Computed properties of HfFe5 (Cmmm)

This crystal was derived from HfCo5 (Cmmm) by replacing Co by Fe.

We optimised the atoms and lattice with plane-wave r2SCAN in our DFT code, keeping the symmetry. For comparison we relaxed it with the hybrid HSE06 (our DFT code) and PBEsol (our DFT code).

Computing times, on virtual CPUs of a shared AMD EPYC server
Method | k-points | One run
r2SCAN (our DFT code) | 12×12×11 | 2.8 min on 2 CPUs
PBEsol (our DFT code) | 12×12×11 | 3.2 min on 1 CPU
revTPSS (VASP) | 12×12×11 | not given
TASK (VASP) | 12×12×11 | not given
HSEsol (our DFT code) | 10×10×9 | 74 s on 16 CPUs
HSE06 (our DFT code) | 10×10×9 | 74 s on 16 CPUs
PBEsol+DMFT (w2dynamics) | 8×10×10 | not given
One run is the wall time to compute the 6-atom cell from scratch, at fixed geometry with those k-points, plus any analysis of its bands, orbitals and charges, which differs between methods. DMFT's k-points and times are for primitive cells, which can have fewer atoms, and one run covers its bands and all the iterations of its loop.

The cell's proportions changed by 37% as it relaxed. r2SCAN tends to overstate a metal's moments. HSE06 tends to make a metal's bands too wide and its moments too large, so a GGA is often nearer to measurement. The density of states is a broadened average over interpolated bands, and can be 20% or more from the value at the Fermi level itself. Bulk HfFe5 was computed with parallel spins. At its relaxed geometry under PBEsol, one antiparallel start ends about 135 meV per magnetic atom higher, and no other order was tried.

The crystal is orthorhombic (Cmmm). Its primitive cell in POSCAR format:
HfFe5
1.0
2.0796 -4.6182 0
2.0796 4.6182 0
0 0 4.0722
Fe Hf
5 1
Direct
0.5 0.5 0.5
0.676 0.324 0
0.324 0.676 0
0.8209 0.1791 0.5
0.1791 0.8209 0.5
0 0 0

Formation energy (eV/atom): r2SCAN gives 0.024, HSE06 gives 0.048, PBEsol gives −0.045
Spin moment per atom (μB): r2SCAN gives 1.84, HSE06 gives 2.12, PBEsol gives 1.63
Volume per atom (Å³): r2SCAN gives 13.04, HSE06 gives 14.18, PBEsol gives 12.29
Bulk modulus (GPa): PBEsol gives 194
Density of states at E_F (states/eV per atom): r2SCAN gives 0.72, HSE06 gives 0.37, PBEsol gives 0.60
Shear modulus (GPa): PBEsol gives 74

It has no band gap in r2SCAN, and the states at the Fermi level are mainly Fe d. It has none in HSEsol or HSE06 either. The machine-learned potential SevenNet-0 disagrees on the shear modulus, giving 26 GPa. Dynamical mean-field theory (PBEsol+DMFT in w2dynamics; U = 6.6 eV and J = 0.82 eV on Fe d) describes the paramagnet at 600 K. Such results depend on U and J. The paramagnet is a bad metal, in which d electrons of Fe scatter too strongly to form quasiparticles, so it has no mass enhancement. It has unscreened d moments of up to 2.0 μB.

At 0 K, r2SCAN finds no imaginary vibration at the zone centre, though the machine-learned potential SevenNet-0 finds it unstable, with imaginary vibration at the zone centre (down to 56i cm⁻¹). In r2SCAN it is unstable against its elements.